CuGaSi2O6 (C2/c)

CuGaSi2O6 was built from CuAlSi2O6 (C2/c; itself made from FeGeO3 by substitution) by replacing Al by Ga.

Method
We optimised the atoms and lattice with plane-wave PBEsol in VASP, keeping the symmetry. We then ran the hybrid HSE06 (VASP) and LDA+U (GPAW; U = 5.0 eV on Cu 3d) on the result. For comparison we relaxed it with the machine-learned potential MACE-MPA-0.

Computing times, on virtual CPUs of a shared server
Method | k-points | One run
PBEsol (VASP) | 3×3×4 | not given
LDA+U (GPAW) | 3×3×4 | 9.2 min on 2 CPUs
HSE06 (VASP) | 2×2×3 | not given
MACE-MPA-0 | n/a | under 1 s on 1 CPU
One run is the wall time to compute the 20-atom cell from scratch, at fixed geometry with those k-points, plus any analysis of its bands, orbitals and charges, which differs between methods.

Structure
data_CuGaSi2O6
_symmetry_space_group_name_H-M 'C2/c'
_symmetry_Int_Tables_number 15
_cell_length_a 10.709
_cell_length_b 11.036
_cell_length_c 5.301
_cell_angle_alpha 90
_cell_angle_beta 119.27
_cell_angle_gamma 90
loop_
_atom_site_label
_atom_site_fract_x
_atom_site_fract_y
_atom_site_fract_z
O1 0.1052 0.1231 0.5594
O2 0.1197 0.3057 0.1564
O3 0.1995 0.5184 0.0422
Ga1 0 0.229 0.25
Si1 0.2252 0.4202 0.2916
Cu1 0 0.1172 0.75

Ga has 4 O at 1.80 to 1.88 Å; Si has 4 O at 1.61 to 1.66 Å.

Stability
At 0 K, MACE-MPA-0 finds no imaginary vibration in a supercell of 40 atoms.

Properties
Property | Method and value
Band gap (eV) | PBEsol gives 2.06, HSE06 gives 3.75, LDA+U gives 2.47
Formation energy (eV/atom) | PBEsol gives −2.203, MACE-MPA-0 gives −2.306
Volume per atom (Å³) | PBEsol gives 13.66, MACE-MPA-0 gives 14.61
Bulk modulus (GPa) | MACE-MPA-0 gives 55
Harmonic-mean electron mass (m_e) | PBEsol gives 0.632
Harmonic-mean hole mass (m_e) | PBEsol gives 4.91

In PBEsol the gap is indirect; the valence edge is mainly Cu d. Local-orbital PBE in the program SIESTA has no result, as its relaxation didn't settle in 14 steps.